Relaxed structures: AuAg

Films of AuAg with (001) faces were cut to different thicknesses. Each has the bulk's composition, and bare surfaces. Indices refer to the conventional cell of the ordered crystal (Pmma). On the hexagonal axes of the simpler crystal in which Ag and Au aren't told apart, (001) is of the type {10-10}. The in-plane lattice was held at the bulk's, and all atoms relaxed.

The (001) surface of AuAg (Pmma), 5.0 Å film, relaxed in r2SCAN:
4
Lattice="4.8252 0 0 0 2.8542 0 0 0 16.3484" pbc="T T F"
Au 3.619 1.427 6.737
Ag 1.206 0 7.054
Ag 3.619 0 9.295
Au 1.206 1.427 9.611

The (001) surface of AuAg (Pmma), 5.0 Å film, relaxed in PBEsol:
4
Lattice="4.761 0 0 0 2.8277 0 0 0 16.3484" pbc="T T F"
Au 3.571 1.414 6.76
Ag 1.19 0 7.078
Ag 3.571 0 9.27
Au 1.19 1.414 9.589

The (001) surface of AuAg (Pmma), 10.0 Å film, relaxed in r2SCAN:
8
Lattice="4.8252 0 0 0 2.8542 0 0 0 21.3447" pbc="T T F"
Au 3.619 1.427 6.547
Ag 1.206 0 7.2
Ag 3.619 0 9.005
Au 1.206 1.427 9.808
Au 3.619 1.427 11.537
Ag 1.206 0 12.34
Ag 3.619 0 14.145
Au 1.206 1.427 14.798

The (001) surface of AuAg (Pmma), 10.0 Å film, relaxed in PBEsol:
8
Lattice="4.761 0 0 0 2.8277 0 0 0 21.3447" pbc="T T F"
Au 3.571 1.414 6.604
Ag 1.19 0 7.258
Ag 3.571 0 9.027
Au 1.19 1.414 9.825
Au 3.571 1.414 11.52
Ag 1.19 0 12.317
Ag 3.571 0 14.086
Au 1.19 1.414 14.741

The (001) surface of AuAg (Pmma), 15.0 Å film, relaxed in r2SCAN:
12
Lattice="4.8252 0 0 0 2.8542 0 0 0 26.341" pbc="T T F"
Au 3.619 1.427 6.518
Ag 1.206 0 7.14
Ag 3.619 0 8.967
Au 1.206 1.427 9.772
Au 3.619 1.427 11.477
Ag 1.206 0 12.343
Ag 3.619 0 13.998
Au 1.206 1.427 14.864
Au 3.619 1.427 16.569
Ag 1.206 0 17.374
Ag 3.619 0 19.201
Au 1.206 1.427 19.823

The (001) surface of AuAg (Pmma), 15.0 Å film, relaxed in PBEsol:
12
Lattice="4.761 0 0 0 2.8277 0 0 0 26.341" pbc="T T F"
Au 3.571 1.414 6.608
Ag 1.19 0 7.233
Ag 3.571 0 9.023
Au 1.19 1.414 9.822
Au 3.571 1.414 11.496
Ag 1.19 0 12.353
Ag 3.571 0 13.988
Au 1.19 1.414 14.845
Au 3.571 1.414 16.519
Ag 1.19 0 17.318
Ag 3.571 0 19.108
Au 1.19 1.414 19.734

The (001) surface of AuAg (Pmma), 20.0 Å film, relaxed in r2SCAN:
16
Lattice="4.8252 0 0 0 2.8542 0 0 0 31.3373" pbc="T T F"
Au 3.619 1.427 6.51
Ag 1.206 0 7.126
Ag 3.619 0 8.952
Au 1.206 1.427 9.752
Au 3.619 1.427 11.454
Ag 1.206 0 12.306
Ag 3.619 0 13.964
Au 1.206 1.427 14.833
Au 3.619 1.427 16.504
Ag 1.206 0 17.373
Ag 3.619 0 19.031
Au 1.206 1.427 19.884
Au 3.619 1.427 21.586
Ag 1.206 0 22.386
Ag 3.619 0 24.211
Au 1.206 1.427 24.827

The (001) surface of AuAg (Pmma), 20.0 Å film, relaxed in PBEsol:
16
Lattice="4.761 0 0 0 2.8277 0 0 0 31.3373" pbc="T T F"
Au 3.571 1.414 6.624
Ag 1.19 0 7.245
Ag 3.571 0 9.036
Au 1.19 1.414 9.829
Au 3.571 1.414 11.505
Ag 1.19 0 12.348
Ag 3.571 0 13.987
Au 1.19 1.414 14.846
Au 3.571 1.414 16.491
Ag 1.19 0 17.35
Ag 3.571 0 18.99
Au 1.19 1.414 19.833
Au 3.571 1.414 21.508
Ag 1.19 0 22.302
Ag 3.571 0 24.092
Au 1.19 1.414 24.713
